Relaxed structures: MgCdHg2Te4

In MgCdHg2Te4, one Cd atom in 4 was replaced by Zn or Au. All runs used one cell of 32 atoms, in which the atoms and the lattice relaxed.

Zn substituting for Cd in MgCdHg2Te4 (P-42m), 1 in 4, relaxed in r2SCAN (VASP):
{"group": "I-42m", "cell": {"a": 13.056, "c": 12.971}, "sites": [["Cd", "2b", 0, 0, 0.5], ["Cd", "4c", 0, 0.5, 0], ["Hg", "16j", 0, 0.2473, 0.7529], ["Mg", "8i", 0.2479, 0.2479, 0.9997], ["Te", "8i", 0.1195, 0.1195, 0.1159], ["Te", "8i", 0.1273, 0.1273, 0.6224], ["Te", "16j", 0.1255, 0.3723, 0.3759], ["Zn", "2a", 0, 0, 0]]}

Zn substituting for Cd in MgCdHg2Te4 (P-42m), 1 in 4, relaxed in PBEsol (VASP):
{"group": "I-42m", "cell": {"a": 12.959, "c": 12.867}, "sites": [["Cd", "2b", 0, 0, 0.5], ["Cd", "4c", 0, 0.5, 0], ["Hg", "16j", 0.0001, 0.2475, 0.7529], ["Mg", "8i", 0.248, 0.248, 0], ["Te", "8i", 0.1191, 0.1191, 0.1166], ["Te", "8i", 0.1266, 0.1266, 0.6231], ["Te", "16j", 0.1248, 0.3728, 0.3754], ["Zn", "2a", 0, 0, 0]]}

Au substituting for Cd in MgCdHg2Te4 (P-42m), 1 in 4, relaxed in r2SCAN (VASP):
{"group": "I-42m", "cell": {"a": 13.065, "c": 12.986}, "sites": [["Au", "2a", 0, 0, 0], ["Cd", "2b", 0, 0, 0.5], ["Cd", "4c", 0, 0.5, 0], ["Hg", "16j", 0.0033, 0.2473, 0.2473], ["Mg", "8i", 0.2498, 0.2498, 0.0005], ["Te", "8i", 0.1222, 0.1222, 0.1172], ["Te", "8i", 0.1262, 0.1262, 0.6244], ["Te", "16j", 0.1261, 0.3733, 0.8763]]}

Au substituting for Cd in MgCdHg2Te4 (P-42m), 1 in 4, relaxed in PBEsol (VASP):
{"group": "I-42m", "cell": {"a": 12.96, "c": 12.894}, "sites": [["Au", "2a", 0, 0, 0], ["Cd", "2b", 0, 0, 0.5], ["Cd", "4c", 0, 0.5, 0], ["Hg", "16j", 0.0035, 0.2477, 0.2479], ["Mg", "8i", 0.2496, 0.2496, 0.0011], ["Te", "8i", 0.1213, 0.1213, 0.1181], ["Te", "8i", 0.1255, 0.1255, 0.6251], ["Te", "16j", 0.1254, 0.3736, 0.8759]]}
